Trigonal CsHgAlCl6 from first principles

CsHgAlCl6 was built from CsHgInCl6 (P312) by replacing In by Al.

We optimised the atoms and lattice with plane-wave HSE06 in VASP, keeping the symmetry. We then ran G0W0@HSE06 (VASP) on the result. For comparison we relaxed it with r2SCAN (VASP).

Computing times, on virtual CPUs of a shared Intel Xeon server
Method | k-points | One run
HSE06 (VASP) | 2×2×2 | 3.6 min on 1 CPU
r2SCAN (VASP) | 4×4×3 | 2.2 min on 1 CPU
SCAN (VASP) | 4×4×3 | 4.8 min on 1 CPU
TASK (VASP) | 4×4×3 | 1.9 min on 1 CPU
G0W0@HSE06 (VASP) | 2×2×2 | 16 min on 16 CPUs
evGW@r2SCAN (VASP) | 2×2×2 | 16 min on 16 CPUs
G0W0+BSE (VASP) | 4×4×3 | 23 min on 16 CPUs
One run is the wall time to compute the 9-atom cell from scratch, at fixed geometry with those k-points, plus any analysis of its bands, orbitals and charges, which differs between methods. Semilocal runs correct the energies, forces and stresses of HSE06 (VASP) for a coarse k-mesh, and a single run's time leaves them out. The time of a method with +BSE in its name includes its semilocal bands and screening, but not the run whose gap it borrows.

The G0W0@HSE06 gap is rough, as its basis and k-mesh aren't fully converged. Spin-orbit coupling is left out of the properties listed below, though the crystal holds Hg. The HSE06 k-mesh is coarse, which can put its gap about 0.1 eV off.

Trigonal, P312 (No. 149), with a = 6.624 Å, c = 7.718 Å
Cl 6l (0.6491, 0.0395, 0.322)
Al 1f (2/3, 1/3, 1/2)
Cs 1a (0, 0, 0)
Hg 1d (1/3, 2/3, 1/2)

Cs has 6 Cl at 3.50 Å; Al has 6 Cl at 2.34 Å; Hg has 6 Cl at 2.68 Å.

Band gap (eV): HSE06 gives 4.16, G0W0@HSE06 gives 5.72, r2SCAN gives 3.32
Formation energy (eV/atom): HSE06 gives −1.434, r2SCAN gives −1.548
Volume per atom (Å³): HSE06 gives 32.59, r2SCAN gives 32.25
Bulk modulus (GPa): HSE06 gives 17, r2SCAN gives 19
Harmonic-mean electron mass (m_e): r2SCAN gives 0.991
Shear modulus (GPa): HSE06 gives 5, r2SCAN gives 6

In HSE06 the gap is nearly direct; the conduction edge is mainly Hg s and Cl p. evGW@r2SCAN tends to overestimate gaps. The self-consistent evGW@r2SCAN in the program VASP gives a band gap of 6.18 eV. TASK in the program VASP disagrees on the harmonic-mean electron mass, giving 1.967 m_e. TASK in the program GPAW has no result, as it didn't converge within the allowed steps. Excitons were added by the Bethe-Salpeter equation (G0W0+BSE, in VASP), on r2SCAN bands moved rigidly to the gap of G0W0@HSE06. In tests, such excitons' binding energies lay 10 to 90% above those of published calculations. The ions are held still. In a polar crystal their screening weakens the real binding, at times severalfold if it is well under 1 eV. The equation's k-mesh and limited bands can put its refractive index 5% off, or 10% near the absorption edge. Too narrow a borrowed gap puts the excitons too low by as much, and an index too high. In G0W0+BSE, the lowest direct exciton's binding energy is 1.41 eV, the lowest bright exciton's energy is 4.32 eV and the mean refractive index at 589 nm is 1.70. The binding energy counts from the smallest direct gap, and that exciton is bright.

At 0 K, PBEsol in the program VASP finds no imaginary vibration at the zone centre.